CsReCl6 (R-3)

The starting structure is a calculated one, made by putting other elements into a structure from the Materials Project or the Crystallography Open Database and relaxing it with the learned potential PET-OMat.

Method
Our DFT code relaxed the cell in r2SCAN, with our DFT code's soft PAW datasets, plane waves to 500 eV, Gaussian smearing of 0.1 eV. That geometry also served for r2SCAN+SOC (VASP). A copy was also relaxed with PBEsol (our DFT code).

Computing times, on virtual CPUs of a shared AMD EPYC server
Method | k-points | One run
r2SCAN (our DFT code) | 7×7×7 | 92 s on 1 CPU
PBEsol (our DFT code) | 7×7×7 | 77 s on 1 CPU
r2SCAN+SOC (VASP) | 7×7×7 | not given
MS-B86bl (VASP) | 7×7×7 | not given
r2SCAN+D3(BJ)-ATM (our DFT code) | 7×7×7 | 93 s on 1 CPU
One run is the wall time to compute the 8-atom cell from scratch, at fixed geometry with those k-points, plus any analysis of its bands, orbitals and charges, which differs between methods.

r2SCAN tends to overstate a metal's moments. r2SCAN often misses the gap of magnetic compounds like this one. Bulk CsReCl6 was computed with parallel spins. At its relaxed geometry under PBEsol, the lower of two antiparallel starts ends about 25 meV per magnetic atom higher, and no other order was tried.

Structure
data_CsReCl6
_symmetry_space_group_name_H-M 'R-3'
_symmetry_Int_Tables_number 148
_cell_length_a 9.442
_cell_length_b 9.442
_cell_length_c 8.922
_cell_angle_alpha 90
_cell_angle_beta 90
_cell_angle_gamma 120
loop_
_atom_site_label
_atom_site_fract_x
_atom_site_fract_y
_atom_site_fract_z
Cl1 0.2195 0.0465 0.3495
Cs1 0 0 0
Re1 0 0 0.5

Properties
Formation energy (eV/atom): r2SCAN gives −1.251, PBEsol gives −1.069
Spin moment per atom (μB): r2SCAN gives 0.25, PBEsol gives 0.25, r2SCAN+SOC gives 0.24
Volume per atom (Å³): r2SCAN gives 28.70, PBEsol gives 27.59
Bulk modulus (GPa): PBEsol gives 11

It has no band gap in r2SCAN, and the states at the Fermi level are mainly Re d and Cl p. The machine-learned potential PET-OMat-S disagrees on the volume per atom, giving 31.85 Å³. The hybrid HSE06 in our DFT code has no result, as its electronic state failed the program's own checks.

Stability
At 0 K, r2SCAN finds no imaginary vibration at the zone centre.